Computed properties of TaNbV10 (C2/m)

This crystal was derived from NbV5 (Cmmm) by replacing 50% of the Nb by Ta in an ordered pattern.

Method
We optimised the atoms and lattice with plane-wave PBEsol in VASP, keeping the symmetry. For comparison we relaxed it with the hybrid HSE06 (our DFT code), the machine-learned potential PET-OMAD-S and r2SCAN (our DFT code).

Computing times, on virtual CPUs of a shared AMD EPYC server
Method | k-points | One run
PBEsol (VASP) | 6×6×5 | not given
MVS (VASP) | 6×6×5 | not given
r2SCAN (our DFT code) | 6×6×5 | 60 s on 1 CPU
HSE06 (our DFT code) | 6×6×5 | 93 s on 8 CPUs
PET-OMAD-S | n/a | under 1 s on 1 CPU
PBEsol+DMFT (w2dynamics) | 8×8×6 | not given
One run is the wall time to compute the 12-atom cell from scratch, at fixed geometry with those k-points, plus any analysis of its bands, orbitals and charges, which differs between methods. DMFT's k-points and times are for primitive cells, which can have fewer atoms, and one run covers its bands and all the iterations of its loop.

HSE06 tends to make a metal's bands too wide and its moments too large, so a GGA is often nearer to measurement. The density of states is a broadened average over interpolated bands, and can be 20% or more from the value at the Fermi level itself. The k-mesh alone can make changes of about 3% in the density of states, so its trend here is hardly resolved.

Structure
{"space_group": "C2/m (No. 12)", "abc_angstrom": [8.555, 6.025, 6.754], "angles": [90, 108.36, 90], "sites": [["V", "4e", 0.25, 0.25, 0], ["V", "4i", 0.1637, 0, 0.6593], ["V", "4i", 0.3339, 0, 0.3413], ["V", "8j", 0.0874, 0.2506, 0.3497], ["Ta", "2a", 0, 0, 0], ["Nb", "2b", 0, 0.5, 0]]}

Stability
At 0 K, PBEsol in our DFT code finds no imaginary vibration at the zone centre. In PBEsol it is unstable against its elements.

Properties
Property | PBEsol | HSE06 | PET-OMAD-S | r2SCAN
Formation energy (eV/atom) | 0.032 | 0.032 | 0.030 | 0.036
Volume per atom (Å³) | 13.77 | 13.96 | 13.75 | 14.11
Bulk modulus (GPa) | n/a | n/a | 164 | n/a
Density of states within 0.4 eV of E_F (states/eV per atom) | 1.57 | 1.15 | n/a | 1.54
Shear modulus (GPa) | n/a | n/a | 20 | n/a
Debye temperature from elasticity (K) | n/a | n/a | 225 | n/a

It has no band gap in PBEsol, and the states at the Fermi level are mainly V d. It has none in HSE06 either. Dynamical mean-field theory (PBEsol+DMFT in w2dynamics; U = 3 eV and J = 0.48 eV on Nb d; U = 4.9 eV and J = 0.64 eV on V d) describes the paramagnet at 600 K. Such results depend on U and J. The paramagnet is a Fermi liquid. It has a mass enhancement of 1.3 and no large unscreened d moment.